Relaxed structures: CoAs2

Shear strain was applied to CoAs2 between [010] and [001]. The strain is the decrease of the right angle between them, in hundredths of a radian. Only the atoms relaxed in the strained cells.

CoAs2 (P21/c), +1.5% shear strain between [010] and [001], relaxed in PBEsol (VASP):
{"group": "P-1", "cell": {"a": 5.809, "b": 5.854, "c": 5.912, "alpha": 63.81, "beta": 89.14, "gamma": 89.62}, "sites": [["As", "2i", 0.1341, 0.8475, 0.8683], ["As", "2i", 0.1361, 0.3426, 0.3242], ["As", "2i", 0.3628, 0.3436, 0.8253], ["As", "2i", 0.3646, 0.8465, 0.3698], ["Co", "2i", 0.0005, 0.2725, 0.7136], ["Co", "2i", 0.4999, 0.2718, 0.2134]]}

CoAs2 (P21/c), +3% shear strain between [010] and [001], relaxed in PBEsol (VASP):
{"group": "P-1", "cell": {"a": 5.809, "b": 5.854, "c": 5.913, "alpha": 63.81, "beta": 88.28, "gamma": 89.24}, "sites": [["As", "2i", 0.1335, 0.8481, 0.8675], ["As", "2i", 0.1355, 0.3422, 0.3235], ["As", "2i", 0.3623, 0.3444, 0.8256], ["As", "2i", 0.364, 0.8461, 0.3705], ["Co", "2i", 0.0006, 0.2729, 0.7136], ["Co", "2i", 0.4999, 0.7285, 0.7867]]}

CoAs2 (P21/c), +4.5% shear strain between [010] and [001], relaxed in PBEsol (VASP):
{"group": "P-1", "cell": {"a": 5.81, "b": 5.854, "c": 5.913, "alpha": 63.8, "beta": 87.42, "gamma": 88.86}, "sites": [["As", "2i", 0.1328, 0.8488, 0.8666], ["As", "2i", 0.1348, 0.3419, 0.3227], ["As", "2i", 0.3619, 0.3451, 0.8259], ["As", "2i", 0.3635, 0.8459, 0.3711], ["Co", "2i", 0.0008, 0.2732, 0.7136], ["Co", "2i", 0.4997, 0.7288, 0.7868]]}
